Sn3Se2Te (Cmc21)

This crystal was derived from Ge3Se2Te (P3m1) by replacing Ge by Sn, then relaxing it anew from a structure of space group Cmc21.

Structure relaxed by r2SCAN+rVV10 in the program VASP. Also run on that structure: the hybrid HSE06 (VASP) and SOGGA (VASP). Relaxed separately: rev-vdW-DF2 (VASP).

Computing times, on virtual CPUs of a shared AMD EPYC server
Method | k-points | One run
r2SCAN+rVV10 (VASP) | 3×3×4 | 5.1 min on 4 CPUs
rev-vdW-DF2 (VASP) | 3×3×4 | 2.6 min on 4 CPUs
SOGGA (VASP) | 3×3×4 | 5.1 min on 1 CPU
SCAN (VASP) | 3×3×4 | 5.1 min on 1 CPU
CAM-B3LYP (VASP) | 2×2×2 | 3.1 min on 16 CPUs
HSE06 (VASP) | 2×2×3 | 4.1 min on 16 CPUs
One run is the wall time to compute the 12-atom cell from scratch, at fixed geometry with those k-points, plus any analysis of its bands, orbitals and charges, which differs between methods. Semilocal runs correct the energies, forces and stresses of HSE06 (VASP) for a coarse k-mesh, and a single run's time leaves them out.

A machine-learned potential finds that this structure, once disturbed, distorts and gains at least 104 meV per atom. Spin-orbit coupling is left out of the properties listed below, though the crystal holds Te. SOGGA is a GGA for solids, which keeps the gradient expansion to second order. SOGGA typically makes a semiconductor's gap 1.2 eV too narrow. The HSE06 k-mesh is coarse, which can put its gap about 0.1 eV off. In r2SCAN+rVV10 another structure, of space group P-3m1, lies 107 meV/atom lower.

The crystal is orthorhombic (Cmc21). Its primitive cell in POSCAR format:
Sn3Se2Te
1.0
5.9248 -5.7536 0
5.9248 5.7536 0
0 0 6.309
Sn Se Te
6 4 2
Direct
0.835 0.165 0.5083
0.165 0.835 0.0083
0.8348 0.5258 0.9697
0.1652 0.4742 0.4697
0.4742 0.1652 0.9697
0.5258 0.8348 0.4697
0.8361 0.493 0.5217
0.1639 0.507 0.0217
0.507 0.1639 0.5217
0.493 0.8361 0.0217
0.8253 0.1747 0.0224
0.1747 0.8253 0.5224

Method | Band gap (eV) | Formation energy (eV/atom) | Volume per atom (Å³)
r2SCAN+rVV10 | 0.19 | −0.272 | 35.84
HSE06 | 0.54 | n/a | n/a
rev-vdW-DF2 | 0.00 | −0.280 | 34.37
SOGGA | 0.04 | n/a | n/a